Relaxed structures: K2TaNbO6

Biaxial strain was applied to K2TaNbO6 in the (0001) plane. Positive strain is tensile. Indices refer to the conventional cell of the ordered crystal (R3m). On the cubic axes of the simpler crystal in which Nb and Ta aren't told apart, (0001) is of the type {111}. The atoms and the rest of the lattice relaxed, so that the only stress is the imposed one.

K2TaNbO6 (R3m), +3% biaxial strain in the (0001) plane, relaxed in PBE (Quantum ESPRESSO):
{"group": "R3m", "cell": {"a": 5.883, "c": 13.855}, "sites": [["K", "3a", 0, 0, 0.2516], ["K", "3a", 0, 0, 0.7513], ["Nb", "3a", 0, 0, 0.4951], ["O", "9b", 0.1702, 0.3404, 0.5938], ["O", "9b", 0.1702, 0.3404, 0.0937], ["Ta", "3a", 0, 0, 0.9958]]}

K2TaNbO6 (R3m), +4.5% biaxial strain in the (0001) plane, relaxed in PBE (Quantum ESPRESSO):
{"group": "R3m", "cell": {"a": 5.969, "c": 13.807}, "sites": [["K", "3a", 0, 0, 0.251], ["K", "3a", 0, 0, 0.7506], ["Nb", "3a", 0, 0, 0.4938], ["O", "9b", 0.1719, 0.3438, 0.5944], ["O", "9b", 0.1719, 0.3438, 0.0944], ["Ta", "3a", 0, 0, 0.9946]]}

K2TaNbO6 (R3m), +4.5% biaxial strain in the (0001) plane, other dimensions held, relaxed in PBE (Quantum ESPRESSO):
{"group": "R3m", "cell": {"a": 5.969, "c": 14.024}, "sites": [["K", "3a", 0, 0, 0.2505], ["K", "3a", 0, 0, 0.7501], ["Nb", "3a", 0, 0, 0.4929], ["O", "9b", 0.1722, 0.3445, 0.5949], ["O", "9b", 0.1723, 0.3446, 0.0948], ["Ta", "3a", 0, 0, 0.9938]]}
